Hexagonal NbMoN2 from first principles

NbMoN2 was built from HfMoN2 (P-6; itself made from TaN by substitution) by replacing Hf by Nb.

We optimised the atoms and lattice with plane-wave PBEsol in GPAW, keeping the symmetry. For comparison we relaxed it with the machine-learned potential PET-OMat-S.

Computing times, on virtual CPUs of a shared server
Method | k-points | One run
PBEsol (GPAW) | 7×7×6 | 3.4 min on 6 CPUs
rSCAN (VASP) | 7×7×6 | not given
PET-OMat-S | n/a | under 1 s on 1 CPU
One run is the wall time to compute the 12-atom cell from scratch, at fixed geometry with those k-points, plus any analysis of its bands, orbitals and charges, which differs between methods.

The density of states is a broadened average over interpolated bands, and can be 20% or more from the value at the Fermi level itself.

data_NbMoN2
_symmetry_space_group_name_H-M 'P-6'
_symmetry_Int_Tables_number 174
_cell_length_a 5.122
_cell_length_b 5.122
_cell_length_c 5.737
_cell_angle_alpha 90
_cell_angle_beta 90
_cell_angle_gamma 120
loop_
_atom_site_label
_atom_site_fract_x
_atom_site_fract_y
_atom_site_fract_z
N1 0.0022 0.393 0
N2 0.002 0.3862 0.5
Mo1 0.3333 0.6667 0.2499
Mo2 0 0 0.5
Nb1 0 0 0
Nb2 0.6667 0.3333 0.2508

Property | Method and value
Formation energy (eV/atom) | PBEsol gives −0.863, PET-OMat-S gives −0.697
Volume per atom (Å³) | PBEsol gives 10.86, PET-OMat-S gives 11.26
Bulk modulus (GPa) | PET-OMat-S gives 296
Density of states within 0.4 eV of E_F (states/eV per atom) | PBEsol gives 0.53

It has no band gap in PBEsol, and the states at the Fermi level are mainly Mo d and Nb d.

At 0 K, PET-OMat-S finds no imaginary vibration in a supercell of 48 atoms.